Relaxed structures from a DFT study of interstitial P in AlN (P63mc)

They can include metastable forms, forms that only their symmetry keeps from distorting, and reference structures, such as a clean host or a free molecule. Many lattices were held, and may come from another functional.

A supercell with the defect (36 Al, 36 N and 1 P atoms, charge -1), relaxed in r2SCAN:
73
Lattice="9.3154 0 0 4.6577 8.0673 0 0 0 9.952" pbc="T T T"
Al 3.067 1.786 0.002
Al 10.821 4.445 0.006
Al 4.655 4.484 0.026
Al 6.197 7.209 0.002
Al 9.313 7.173 0.002
Al 12.43 7.232 0.006
P 9.568 1.645 1.476
N 6.198 1.743 1.85
N 7.797 4.512 1.85
N 3.239 1.773 1.902
N 4.692 4.459 1.912
N 10.887 4.49 1.927
N 6.292 7.06 1.902
N 12.42 7.145 1.927
N 9.341 7.153 1.907
Al 4.714 0.874 2.483
Al 6.294 3.537 2.459
Al 3.132 3.566 2.479
Al 7.811 6.237 2.483
Al 4.689 6.261 2.479
Al 10.892 6.26 2.493
Al 1.85 0.725 2.559
Al 7.592 0.799 2.658
Al 9.314 3.782 2.658
N 8.728 2.128 2.895
N 1.578 0.886 4.413
N 4.638 0.887 4.377
N 3.124 3.591 4.38
N 6.23 3.578 4.366
N 4.666 6.261 4.38
N 7.764 6.302 4.377
N 10.873 6.276 4.381
N 7.62 0.779 4.609
N 9.349 3.773 4.609
Al 9.235 1.84 4.729
Al 3.109 1.807 4.974
Al 6.145 1.8 5.006
Al 4.678 4.471 4.968
Al 7.724 4.536 5.006
Al 10.937 4.531 5.029
Al 12.413 7.088 5.029
Al 6.2 7.161 4.974
Al 9.327 7.165 4.983
N 3.11 1.811 6.847
N 6.194 7.153 6.847
N 6.13 1.831 6.866
N 9.288 1.805 6.881
N 4.653 4.482 6.877
N 7.687 4.528 6.866
N 10.929 4.515 6.891
N 12.42 7.096 6.891
N 9.319 7.166 6.883
Al 1.565 0.889 7.342
Al 7.686 0.862 7.27
Al 9.306 3.669 7.27
Al 4.632 0.898 7.477
Al 3.114 3.588 7.49
Al 6.191 3.597 7.483
Al 4.66 6.266 7.49
Al 7.749 6.296 7.477
Al 10.873 6.272 7.525
N 7.643 0.864 9.143
N 9.287 3.711 9.143
N 1.584 0.882 9.212
Al 9.231 1.842 9.305
N 4.627 0.895 9.356
N 3.099 3.586 9.387
N 6.205 3.592 9.374
N 4.657 6.285 9.387
N 7.752 6.308 9.356
N 10.875 6.275 9.41
Al 6.201 1.773 9.909
Al 7.776 4.501 9.909

A supercell with the defect (96 Al, 96 N and 1 P atoms, charge -1), relaxed in r2SCAN:
193
Lattice="12.4205 0 0 6.2102 10.7565 0 0 0 14.928" pbc="T T T"
Al 3.092 1.787 0.007
Al 4.651 4.477 0.013
Al 7.777 4.474 0.018
Al 13.935 4.453 0.019
Al 6.211 7.18 0.013
Al 12.424 7.167 0
Al 15.528 7.17 0.003
Al 7.761 9.876 0.007
Al 10.869 9.86 0.001
Al 13.978 9.859 0
Al 17.084 9.908 0.018
P 12.654 1.665 1.594
N 9.238 1.744 1.856
N 3.263 1.774 1.905
N 6.237 1.791 1.891
N 4.671 4.475 1.91
N 7.81 4.454 1.916
N 13.993 4.528 1.931
N 10.873 4.572 1.854
N 9.33 7.148 1.892
N 6.223 7.163 1.91
N 12.436 7.175 1.907
N 15.543 7.162 1.898
N 7.857 9.733 1.906
N 10.895 9.844 1.91
N 13.977 9.844 1.907
N 17.049 9.823 1.931
Al 4.747 0.88 2.506
Al 7.738 0.883 2.491
Al 9.424 3.523 2.497
Al 3.109 3.568 2.499
Al 6.239 3.58 2.483
Al 4.672 6.267 2.491
Al 7.783 6.253 2.484
Al 10.868 6.302 2.49
Al 14.002 6.301 2.507
Al 9.374 8.894 2.506
Al 15.518 8.927 2.507
Al 6.228 8.97 2.5
Al 12.439 8.953 2.5
Al 1.878 0.709 2.576
Al 10.645 0.793 2.67
Al 12.401 3.825 2.665
N 11.711 2.198 2.917
N 1.58 0.881 4.416
N 4.659 0.892 4.405
N 7.729 0.889 4.396
N 3.119 3.592 4.407
N 6.224 3.579 4.387
N 9.344 3.569 4.413
N 4.669 6.269 4.394
N 7.776 6.268 4.388
N 10.858 6.308 4.396
N 13.998 6.309 4.405
N 15.509 8.926 4.405
N 6.211 8.95 4.408
N 9.32 8.965 4.405
N 12.421 8.964 4.398
N 10.705 0.749 4.593
N 12.468 3.799 4.588
Al 12.323 1.848 4.749
Al 3.104 1.803 5.003
Al 6.2 1.793 4.99
Al 9.263 1.778 5.046
Al 4.678 4.478 4.976
Al 7.78 4.472 4.965
Al 10.856 4.533 5.045
Al 6.224 7.156 4.977
Al 9.311 7.179 4.989
Al 12.428 7.171 4.986
Al 15.539 7.163 4.996
Al 7.753 9.856 5.004
Al 10.872 9.858 4.989
Al 13.976 9.854 4.986
Al 14.037 4.545 5.058
Al 17.055 9.773 5.06
N 12.404 1.801 6.808
N 3.106 1.798 6.893
N 6.2 1.794 6.885
N 9.278 1.803 6.931
N 4.671 4.483 6.877
N 7.756 4.485 6.869
N 10.84 4.508 6.929
N 14.014 4.505 6.943
N 6.216 7.158 6.877
N 9.309 7.178 6.885
N 12.423 7.173 6.885
N 15.534 7.165 6.892
N 17.077 9.811 6.945
N 7.758 9.856 6.894
N 10.868 9.859 6.884
N 13.972 9.855 6.885
Al 1.519 0.916 7.426
Al 10.872 0.895 7.407
Al 12.424 3.581 7.407
Al 4.652 0.895 7.468
Al 7.742 0.888 7.48
Al 3.128 3.589 7.479
Al 6.215 3.587 7.468
Al 9.298 3.596 7.476
Al 4.664 6.271 7.475
Al 7.764 6.27 7.468
Al 10.865 6.296 7.48
Al 13.979 6.291 7.488
Al 6.219 8.942 7.48
Al 15.514 8.95 7.489
Al 9.314 8.969 7.468
Al 12.419 8.964 7.471
N 1.544 0.902 9.349
N 10.864 0.897 9.344
N 12.419 3.59 9.344
N 4.657 0.893 9.36
N 7.741 0.886 9.366
N 3.123 3.588 9.363
N 6.209 3.588 9.367
N 9.296 3.597 9.357
N 4.659 6.275 9.375
N 7.761 6.275 9.367
N 10.866 6.299 9.366
N 13.973 6.294 9.373
N 6.218 8.948 9.364
N 9.318 8.967 9.36
N 12.417 8.966 9.367
N 15.509 8.955 9.374
Al 3.107 1.797 9.927
Al 9.297 1.798 9.903
Al 12.411 1.798 9.923
Al 10.854 4.495 9.903
Al 13.983 4.49 9.909
Al 17.076 9.848 9.91
Al 7.761 9.857 9.927
Al 6.201 1.795 9.956
Al 4.661 4.483 9.967
Al 7.756 4.486 9.962
Al 6.211 7.167 9.967
Al 9.309 7.178 9.956
Al 12.42 7.178 9.961
Al 15.526 7.171 9.971
Al 10.866 9.861 9.954
Al 13.966 9.857 9.962
N 3.119 1.803 11.814
N 6.199 1.799 11.848
N 9.275 1.809 11.787
N 10.833 4.508 11.787
N 13.995 4.5 11.797
N 9.304 7.177 11.849
N 7.761 9.843 11.815
N 17.073 9.831 11.798
N 10.867 9.86 11.849
N 12.41 1.798 11.861
N 4.657 4.483 11.863
N 7.751 4.488 11.855
N 6.208 7.171 11.863
N 12.422 7.173 11.854
N 15.527 7.169 11.865
N 13.971 9.856 11.854
Al 10.798 0.867 12.316
Al 12.411 3.661 12.315
Al 1.592 0.874 12.358
Al 4.654 0.898 12.44
Al 7.75 0.898 12.427
Al 3.097 3.587 12.438
Al 9.311 3.588 12.417
Al 10.86 6.285 12.427
Al 13.975 6.272 12.448
Al 6.205 8.97 12.438
Al 9.312 8.966 12.44
Al 12.419 8.964 12.448
Al 15.529 8.963 12.448
Al 6.208 3.587 12.453
Al 4.658 6.274 12.456
Al 7.76 6.276 12.453
N 1.593 0.875 14.224
N 10.768 0.869 14.165
N 12.396 3.688 14.163
N 4.655 0.894 14.331
N 7.741 0.889 14.315
N 3.09 3.583 14.345
N 6.211 3.587 14.349
N 9.321 3.583 14.319
N 4.663 6.273 14.349
N 7.763 6.274 14.35
N 10.864 6.298 14.315
N 13.977 6.266 14.345
N 6.206 8.98 14.345
N 9.316 8.968 14.332
N 12.424 8.962 14.343
N 15.535 8.966 14.345
Al 12.361 1.828 14.401
Al 6.206 1.788 14.924
Al 9.3 1.778 14.9
Al 10.874 4.502 14.899
Al 9.317 7.177 14.925

A supercell with the defect (36 Al, 36 N and 1 P atoms, charge -1), relaxed in HSE06 with r2SCAN's correction to the forces for the k-mesh:
73
Lattice="9.3133 0 0 4.6567 8.0656 0 0 0 9.9491" pbc="T T T"
Al 3.059 1.787 0.006
Al 10.813 4.439 0.009
Al 4.649 4.487 0.026
Al 6.191 7.213 0.006
Al 9.309 7.172 0.003
Al 12.428 7.237 0.009
P 9.595 1.628 1.446
N 6.202 1.748 1.852
N 3.247 1.773 1.906
N 4.685 4.462 1.911
N 7.794 4.503 1.852
N 10.879 4.485 1.93
N 6.294 7.051 1.907
N 9.34 7.151 1.908
N 12.417 7.151 1.931
Al 4.72 0.873 2.483
Al 6.282 3.542 2.457
Al 3.129 3.564 2.479
Al 7.813 6.23 2.483
Al 4.687 6.263 2.48
Al 10.89 6.258 2.491
Al 1.862 0.718 2.561
Al 7.591 0.806 2.662
Al 9.307 3.774 2.66
N 8.771 2.1 2.871
N 1.584 0.882 4.414
N 4.64 0.886 4.377
N 3.122 3.591 4.38
N 6.225 3.579 4.364
N 4.664 6.262 4.38
N 7.765 6.298 4.377
N 10.869 6.275 4.38
N 7.621 0.787 4.606
N 9.342 3.765 4.605
Al 9.241 1.835 4.719
Al 3.113 1.807 4.973
Al 6.143 1.804 5.006
Al 4.674 4.472 4.969
Al 7.72 4.533 5.006
Al 10.931 4.529 5.025
Al 12.409 7.09 5.025
Al 6.201 7.156 4.973
Al 9.325 7.163 4.984
N 3.111 1.812 6.845
N 6.192 7.149 6.845
N 6.126 1.833 6.864
N 9.286 1.805 6.886
N 4.648 4.482 6.877
N 7.682 4.527 6.864
N 10.924 4.515 6.887
N 12.414 7.097 6.887
N 9.315 7.165 6.884
Al 1.567 0.888 7.336
Al 7.681 0.863 7.265
Al 9.302 3.671 7.265
Al 4.629 0.899 7.479
Al 3.11 3.588 7.488
Al 6.187 3.598 7.483
Al 4.656 6.267 7.488
Al 7.745 6.296 7.478
Al 10.869 6.271 7.526
N 7.636 0.867 9.138
N 9.28 3.714 9.137
N 1.585 0.882 9.203
Al 9.226 1.844 9.284
N 4.624 0.897 9.358
N 3.095 3.587 9.385
N 6.199 3.595 9.374
N 4.654 6.287 9.385
N 7.747 6.307 9.358
N 10.873 6.273 9.412
Al 6.198 1.775 9.907
Al 7.771 4.5 9.907

A supercell with the defect (36 Al, 36 N and 1 P atoms, charge -1), relaxed in PBEsol with r2SCAN's correction to the forces for the k-mesh:
73
Lattice="9.3391 0 0 4.6695 8.0879 0 0 0 9.9644" pbc="T T T"
Al 3.056 1.794 0.012
Al 10.838 4.447 0.01
Al 4.659 4.501 0.025
Al 6.201 7.243 0.012
Al 9.333 7.193 0.003
Al 12.465 7.265 0.01
P 9.63 1.627 1.411
N 3.255 1.779 1.917
N 6.227 1.753 1.857
N 4.699 4.473 1.915
N 7.819 4.508 1.857
N 10.91 4.494 1.936
N 6.309 7.07 1.918
N 9.366 7.17 1.911
N 12.455 7.171 1.936
Al 4.736 0.874 2.487
Al 3.139 3.574 2.483
Al 6.297 3.553 2.458
Al 7.837 6.245 2.488
Al 4.7 6.278 2.484
Al 10.92 6.276 2.492
Al 1.861 0.723 2.572
Al 7.62 0.806 2.668
Al 9.338 3.778 2.666
N 8.83 2.085 2.879
N 1.592 0.883 4.435
N 4.655 0.886 4.384
N 3.132 3.601 4.386
N 6.241 3.59 4.367
N 4.677 6.278 4.387
N 7.79 6.315 4.384
N 10.899 6.293 4.384
N 7.646 0.794 4.625
N 9.366 3.77 4.624
Al 9.273 1.835 4.741
Al 3.127 1.813 4.98
Al 6.157 1.813 5.011
Al 4.687 4.485 4.979
Al 7.736 4.546 5.011
Al 10.965 4.543 5.031
Al 12.444 7.105 5.031
Al 6.22 7.171 4.98
Al 9.352 7.183 4.995
N 3.121 1.82 6.856
N 6.136 1.842 6.874
N 9.308 1.811 6.902
N 4.66 4.495 6.89
N 7.695 4.543 6.873
N 10.958 4.53 6.897
N 12.448 7.111 6.897
N 6.208 7.166 6.856
N 9.341 7.184 6.9
Al 1.575 0.888 7.337
Al 7.692 0.862 7.259
Al 9.326 3.691 7.259
Al 4.64 0.902 7.495
Al 3.119 3.598 7.503
Al 6.202 3.609 7.497
Al 4.669 6.284 7.503
Al 7.765 6.314 7.495
Al 10.899 6.288 7.544
N 7.647 0.868 9.139
N 9.303 3.735 9.138
N 1.587 0.887 9.207
Al 9.243 1.854 9.256
N 4.63 0.903 9.38
N 3.102 3.597 9.404
N 6.215 3.606 9.393
N 4.665 6.306 9.403
N 7.762 6.329 9.38
N 10.904 6.29 9.435
Al 6.214 1.78 9.922
Al 7.793 4.513 9.922
